Relaxed structures: NbSi4C3Ge2

Hydrostatic pressure was applied to NbSi4C3Ge2. The atoms and the lattice relaxed at each pressure.

NbSi4C3Ge2 (P3m1), at 3 GPa, relaxed in PBEsol (VASP):
{"group": "P3m1", "cell": {"a": 3.005, "c": 17.098}, "sites": [["C", "1a", 0, 0, 0.6058], ["C", "1a", 0, 0, 0.9002], ["C", "1b", "1/3", "2/3", 0.7524], ["Ge", "1b", "1/3", "2/3", 0.0808], ["Ge", "1c", "2/3", "1/3", 0.3546], ["Nb", "1a", 0, 0, 0.4832], ["Si", "1a", 0, 0, 0.7886], ["Si", "1b", "1/3", "2/3", 0.6404], ["Si", "1b", "1/3", "2/3", 0.9367], ["Si", "1c", "2/3", "1/3", 0.2073]]}

NbSi4C3Ge2 (P3m1), at 6 GPa, relaxed in PBEsol (VASP):
{"group": "P3m1", "cell": {"a": 2.987, "c": 16.966}, "sites": [["C", "1a", 0, 0, 0.6052], ["C", "1a", 0, 0, 0.9008], ["C", "1b", "1/3", "2/3", 0.7524], ["Ge", "1b", "1/3", "2/3", 0.0816], ["Ge", "1c", "2/3", "1/3", 0.3538], ["Nb", "1a", 0, 0, 0.4822], ["Si", "1a", 0, 0, 0.789], ["Si", "1b", "1/3", "2/3", 0.6401], ["Si", "1b", "1/3", "2/3", 0.9377], ["Si", "1c", "2/3", "1/3", 0.2072]]}

NbSi4C3Ge2 (P3m1), at 9 GPa, relaxed in PBEsol (VASP):
{"group": "P3m1", "cell": {"a": 2.971, "c": 16.845}, "sites": [["C", "1a", 0, 0, 0.6047], ["C", "1a", 0, 0, 0.9014], ["C", "1b", "1/3", "2/3", 0.7525], ["Ge", "1b", "1/3", "2/3", 0.0822], ["Ge", "1c", "2/3", "1/3", 0.353], ["Nb", "1a", 0, 0, 0.4813], ["Si", "1a", 0, 0, 0.7893], ["Si", "1b", "1/3", "2/3", 0.6399], ["Si", "1b", "1/3", "2/3", 0.9386], ["Si", "1c", "2/3", "1/3", 0.2071]]}

NbSi4C3Ge2 (P3m1), at 12 GPa, relaxed in PBEsol (VASP):
{"group": "P3m1", "cell": {"a": 2.957, "c": 16.718}, "sites": [["C", "1a", 0, 0, 0.6043], ["C", "1a", 0, 0, 0.9022], ["C", "1b", "1/3", "2/3", 0.7526], ["Ge", "1b", "1/3", "2/3", 0.0832], ["Ge", "1c", "2/3", "1/3", 0.3519], ["Nb", "1a", 0, 0, 0.4803], ["Si", "1a", 0, 0, 0.7897], ["Si", "1b", "1/3", "2/3", 0.6397], ["Si", "1b", "1/3", "2/3", 0.9397], ["Si", "1c", "2/3", "1/3", 0.2064]]}
